Relaxed structures: InAlP2

In InAlP2, a fraction x of the Al atoms was replaced by Ga. Every composition used one cell of 12 atoms with 3 of these sites, and the atoms and the lattice relaxed.

InAlP2 (C2/m), relaxed in PBEsol (our DFT code):
{"group": "C2/m", "cell": {"a": 6.477, "b": 3.721, "c": 6.387, "beta": 109.67}, "sites": [["Al", "2d", 0, 0.5, 0.5], ["In", "2a", 0, 0, 0], ["P", "4i", 0.2393, 0, 0.7212]]}

InAlP2 (C2/m), relaxed in MS-B86bl (VASP):
{"group": "C2/m", "cell": {"a": 6.52, "b": 3.745, "c": 6.434, "beta": 109.71}, "sites": [["Al", "2d", 0, 0.5, 0.5], ["In", "2a", 0, 0, 0], ["P", "4i", 0.2384, 0, 0.7195]]}

InAlP2 (C2/m), relaxed in r2SCAN (our DFT code):
{"group": "C2/m", "cell": {"a": 6.486, "b": 3.736, "c": 6.445, "beta": 109.69}, "sites": [["Al", "2d", 0, 0.5, 0.5], ["In", "2a", 0, 0, 0], ["P", "4i", 0.2401, 0, 0.7223]]}

InAlP2 (C2/m), relaxed in HISS (our DFT code):
{"group": "C2/m", "cell": {"a": 6.425, "b": 3.712, "c": 6.389, "beta": 109.63}, "sites": [["Al", "2d", 0, 0.5, 0.5], ["In", "2a", 0, 0, 0], ["P", "4i", 0.2417, 0, 0.7239]]}

InAlP2 (C2/m), relaxed in HSE06 (our DFT code):
{"group": "C2/m", "cell": {"a": 6.471, "b": 3.73, "c": 6.413, "beta": 109.79}, "sites": [["Al", "2d", 0, 0.5, 0.5], ["In", "2a", 0, 0, 0], ["P", "4i", 0.2414, 0, 0.7221]]}

In3Al2GaP6 (C2/m), relaxed in MS-B86bl (VASP):
{"group": "C2/m", "cell": {"a": 6.544, "b": 11.257, "c": 6.426, "beta": 109.58}, "sites": [["Al", "4h", 0, 0.3329, 0.5], ["Ga", "2c", 0, 0, 0.5], ["In", "2b", 0, 0.5, 0], ["In", "4g", 0, 0.1656, 0], ["P", "4i", 0.2334, 0.5, 0.7235], ["P", "8j", 0.2405, 0.1688, 0.7209]]}

In3Al2GaP6 (C2/m), relaxed in r2SCAN (our DFT code):
{"group": "C2/m", "cell": {"a": 6.511, "b": 11.241, "c": 6.442, "beta": 109.58}, "sites": [["Al", "4h", 0, 0.3329, 0.5], ["Ga", "2c", 0, 0, 0.5], ["In", "2b", 0, 0.5, 0], ["In", "4g", 0, 0.1659, 0], ["P", "4i", 0.2366, 0.5, 0.725], ["P", "8j", 0.2424, 0.1684, 0.7233]]}

In3Al2GaP6 (C2/m), relaxed in HISS (our DFT code):
{"group": "C2/m", "cell": {"a": 6.452, "b": 11.146, "c": 6.408, "beta": 109.73}, "sites": [["Al", "4h", 0, 0.3329, 0.5], ["Ga", "2c", 0, 0, 0.5], ["In", "2b", 0, 0.5, 0], ["In", "4g", 0, 0.1658, 0], ["P", "4i", 0.2395, 0.5, 0.7262], ["P", "8j", 0.244, 0.1682, 0.7245]]}

In3Al2GaP6 (C2/m), relaxed in HSE06 (our DFT code):
{"group": "C2/m", "cell": {"a": 6.507, "b": 11.209, "c": 6.413, "beta": 109.64}, "sites": [["Al", "4h", 0, 0.3329, 0.5], ["Ga", "2c", 0, 0, 0.5], ["In", "2b", 0, 0.5, 0], ["In", "4g", 0, 0.1658, 0], ["P", "4i", 0.2361, 0.5, 0.7247], ["P", "8j", 0.2419, 0.1685, 0.7231]]}

In3AlGa2P6 (C2/m), unstable to distortion according to a learned potential, relaxed in r2SCAN (our DFT code):
{"group": "C2/m", "cell": {"a": 6.508, "b": 11.255, "c": 6.471, "beta": 109.45}, "sites": [["Al", "2d", 0, 0.5, 0.5], ["Ga", "4h", 0, 0.1661, 0.5], ["In", "2a", 0, 0, 0], ["In", "4g", 0, 0.3325, 0], ["P", "4i", 0.2452, 0, 0.7246], ["P", "8j", 0.2395, 0.3351, 0.7264]]}

In3AlGa2P6 (C2/m), unstable to distortion according to a learned potential, relaxed in HSE06 (our DFT code):
{"group": "C2/m", "cell": {"a": 6.518, "b": 11.249, "c": 6.428, "beta": 109.62}, "sites": [["Al", "2d", 0, 0.5, 0.5], ["Ga", "4h", 0, 0.166, 0.5], ["In", "2a", 0, 0, 0], ["In", "4g", 0, 0.3324, 0], ["P", "4i", 0.2448, 0, 0.7239], ["P", "8j", 0.2385, 0.3352, 0.7261]]}

InGaP2 (C2/m), relaxed in PBEsol (our DFT code):
{"group": "C2/m", "cell": {"a": 6.407, "b": 3.716, "c": 6.528, "beta": 109.11}, "sites": [["Ga", "2d", 0, 0.5, 0.5], ["In", "2a", 0, 0, 0], ["P", "4i", 0.243, 0, 0.727]]}

InGaP2 (C2/m), relaxed in MS-B86bl (VASP):
{"group": "C2/m", "cell": {"a": 6.513, "b": 3.722, "c": 6.539, "beta": 108.84}, "sites": [["Ga", "2d", 0, 0.5, 0.5], ["In", "2a", 0, 0, 0], ["P", "4i", 0.2407, 0, 0.7271]]}

InGaP2 (C2/m), relaxed in r2SCAN (our DFT code):
{"group": "C2/m", "cell": {"a": 6.471, "b": 3.748, "c": 6.537, "beta": 109.14}, "sites": [["Ga", "2d", 0, 0.5, 0.5], ["In", "2a", 0, 0, 0], ["P", "4i", 0.2442, 0, 0.728]]}

InGaP2 (C2/m), relaxed in HSE06 (our DFT code) (doubtful: this method may have relaxed the cell to another structure than the given one):
{"group": "C2/m", "cell": {"a": 6.48, "b": 3.763, "c": 6.485, "beta": 109.0}, "sites": [["Ga", "2d", 0, 0.5, 0.5], ["In", "2a", 0, 0, 0], ["P", "4i", 0.2412, 0.5, 0.2719]]}
